W4SiC2P (P-6m2)

W4SiC2P was modelled from Nb4SiC2P (P-6m2) by replacing Nb by W.

Structure relaxed by r2SCAN in our DFT code. Also run on that structure: the hybrid HSE06 (our DFT code) and the hybrid HISS+SOC (our DFT code). Relaxed separately: PBEsol (our DFT code).

Computing times, on virtual CPUs of a shared Intel Xeon server
Method | k-points | One run
r2SCAN (our DFT code) | 13×13×3 | 71 s on 1 CPU
PBEsol (our DFT code) | 13×13×3 | 28 s on 1 CPU
SCAN (GPAW) | 13×13×3 | not given
HISS+SOC (our DFT code) | 11×11×3 | 2.4 min on 16 CPUs
HSE06 (our DFT code) | 11×11×3 | 75 s on 4 CPUs
One run is the wall time to compute the 8-atom cell from scratch, at fixed geometry with those k-points, plus any analysis of its bands, orbitals and charges, which differs between methods.

The formation energy's elemental references include diamond-cubic C and orthorhombic P. HSE06 tends to make a metal's bands too wide and its moments too large, so a GGA is often nearer to measurement. HISS+SOC tends to make a metal's bands too wide and its moments too large, so a GGA is often nearer to measurement. HISS is a doubly range-separated hybrid on PBE, with exact exchange only at middle range. The density of states is a broadened average over interpolated bands, and can be 20% or more from the value at the Fermi level itself.

Formation energy (eV/atom): r2SCAN gives 0.083, PBEsol gives −0.015
Volume per atom (Å³): r2SCAN gives 12.78, PBEsol gives 12.58
Bulk modulus (GPa): PBEsol gives 254
Density of states at E_F (states/eV per atom): r2SCAN gives 0.52, HSE06 gives 0.43, PBEsol gives 0.54, HISS+SOC gives 0.42
Shear modulus (GPa): PBEsol gives 88
Debye temperature from elasticity (K): PBEsol gives 367
Highest phonon at Γ (cm⁻¹): PBEsol gives 646

It has no band gap in r2SCAN, and the states at the Fermi level are mainly W d. It has none in HISS+SOC or HSE06 either.

At 0 K, PBEsol finds an imaginary vibration in a supercell of 400 atoms, which may only come from too few k-points. In r2SCAN it is unstable against its elements.

The crystal is hexagonal (P-6m2). Its primitive cell in POSCAR format:
W4SiC2P
1.0
3.1696 0 0
-1.5848 2.745 0
0 0 11.7511
C Si P W
2 1 1 4
Direct
0.6667 0.3333 0.2533
0.6667 0.3333 0.7467
0 0 0
0.3333 0.6667 0.5
0 0 0.3501
0 0 0.6499
0.3333 0.6667 0.1606
0.3333 0.6667 0.8394